Relaxed structures: Ge4SSe3

In Ge4SSe3, every Ge atom was replaced by Cd, Sn or Pb. Each began in the structure of Ge4SSe3, and the atoms and the lattice relaxed within its symmetry.

Cd4SSe3 (P4/mmm), relaxed in rev-vdW-DF2 (VASP):
{"group": "P4/mmm", "cell": {"a": 3.992, "c": 11.295}, "sites": [["Cd", "1c", 0.5, 0.5, 0], ["Cd", "1d", 0.5, 0.5, 0.5], ["Cd", "2g", 0, 0, 0.2421], ["S", "1a", 0, 0, 0], ["Se", "1b", 0, 0, 0.5], ["Se", "2h", 0.5, 0.5, 0.2471]]}

Sn4SSe3 (Pm), relaxed in rev-vdW-DF2 (VASP):
{"group": "Pm", "cell": {"a": 4.437, "b": 4.154, "c": 11.546, "beta": 90.08}, "sites": [["S", "1a", 0.5186, 0, 0.1466], ["Se", "1a", 0.9702, 0, 0.6457], ["Se", "1b", 0.0216, 0.5, 0.3552], ["Se", "1b", 0.4739, 0.5, 0.8588], ["Sn", "1a", 0.5928, 0, 0.3734], ["Sn", "1a", 0.8976, 0, 0.8844], ["Sn", "1b", 0.131, 0.5, 0.1176], ["Sn", "1b", 0.3942, 0.5, 0.6183]]}
